Orthorhombic In3Al2N2As3 from first principles

This crystal was modelled from In3Al2P2As3 (Imm2; itself made from InAs by substitution) by replacing P by N.

Method
Structure relaxed by r2SCAN in the program VASP. Relaxed separately: PBEsol (VASP) and the machine-learned potential PET-MAD-S 1.6+D3(BJ).

Computing times, on virtual CPUs of a shared Intel Xeon server
Method | k-points | One run
r2SCAN (VASP) | 6×6×6 | 4.7 min on 2 CPUs
PBEsol (VASP) | 6×6×6 | 3.4 min on 1 CPU
PET-MAD-S 1.6+D3(BJ) | n/a | under 1 s on 1 CPU
One run is the wall time to compute the 10-atom cell from scratch, at fixed geometry with those k-points, plus any analysis of its bands, orbitals and charges, which differs between methods.

Structure
The crystal is orthorhombic (Imm2). Its primitive cell in extended XYZ format, in Å:
10
Lattice="0 -3.9474 0 -3.8468 0 0 1.9234 -1.9737 -13.3484" pbc="T T T"
Al -1.923 -3.947 -0.723
Al 0 -1.974 -3.603
N -1.923 -1.974 -13.303
N 0 -3.947 -11.184
As -1.923 -1.974 -2.14
As 0 -3.947 -5.017
As -1.923 -1.974 -8.377
In -1.923 -3.947 -6.736
In 0 -1.974 -10.075
In -1.923 -3.947 -12.259

Properties
Method | Formation energy (eV/atom) | Volume per atom (Å³) | Bulk modulus (GPa)
r2SCAN | −0.304 | 20.27 | n/a
PBEsol | −0.159 | 20.17 | n/a
PET-MAD-S 1.6+D3(BJ) | −0.308 | 20.01 | 90

It has no band gap in r2SCAN.

Stability
At 0 K, PET-MAD-S 1.6+D3(BJ) finds no imaginary vibration in a supercell of 40 atoms.